Relaxed structures: Ba2LaNbO6

Biaxial strain was applied to Ba2LaNbO6 in the (001) plane. Positive strain is tensile. The atoms and the rest of the lattice relaxed, so that the only stress is the imposed one.

Ba2LaNbO6 (C2/m), -2% biaxial strain in the (001) plane, relaxed in PBEsol (VASP):
{"group": "C2/m", "cell": {"a": 10.263, "b": 5.933, "c": 6.183, "beta": 123.9}, "sites": [["Ba", "4i", 0.2436, 0, 0.2355], ["La", "2c", 0, 0, 0.5], ["Nb", "2b", 0, 0.5, 0], ["O", "4i", 0.2256, 0.5, 0.2977], ["O", "8j", 0.0438, 0.2642, 0.8195]]}

Ba2LaNbO6 (C2/m), -1% biaxial strain in the (001) plane, relaxed in PBEsol (VASP):
{"group": "C2/m", "cell": {"a": 10.368, "b": 5.994, "c": 6.164, "beta": 124.51}, "sites": [["Ba", "4i", 0.2455, 0, 0.2377], ["La", "2c", 0, 0, 0.5], ["Nb", "2b", 0, 0.5, 0], ["O", "4i", 0.2263, 0.5, 0.2983], ["O", "8j", 0.0419, 0.266, 0.817]]}

Ba2LaNbO6 (C2/m), +1% biaxial strain in the (001) plane, relaxed in PBEsol (VASP):
{"group": "C2/m", "cell": {"a": 10.526, "b": 6.115, "c": 6.128, "beta": 125.31}, "sites": [["Ba", "4i", 0.2498, 0, 0.2566], ["La", "2c", 0, 0, 0.5], ["Nb", "2b", 0, 0.5, 0], ["O", "4i", 0.2276, 0.5, 0.1563], ["O", "8j", 0.0379, 0.2697, 0.2644]]}

Ba2LaNbO6 (C2/m), +2% biaxial strain in the (001) plane, relaxed in PBEsol (VASP):
{"group": "C2/m", "cell": {"a": 10.442, "b": 6.175, "c": 6.111, "beta": 124.43}, "sites": [["Ba", "4i", 0.2478, 0.5, 0.7419], ["La", "2c", 0, 0, 0.5], ["Nb", "2b", 0, 0.5, 0], ["O", "4i", 0.2282, 0.5, 0.1575], ["O", "8j", 0.0356, 0.2715, 0.2631]]}

Ba2LaNbO6 (C2/m), +2% biaxial strain in the (001) plane, other dimensions held, relaxed in PBEsol (VASP):
{"group": "C2/m", "cell": {"a": 10.637, "b": 6.175, "c": 6.186, "beta": 125.3}, "sites": [["Ba", "4i", 0.2495, 0, 0.2561], ["La", "2c", 0, 0, 0.5], ["Nb", "2b", 0, 0.5, 0], ["O", "4i", 0.227, 0.5, 0.159], ["O", "8j", 0.0361, 0.2703, 0.2622]]}
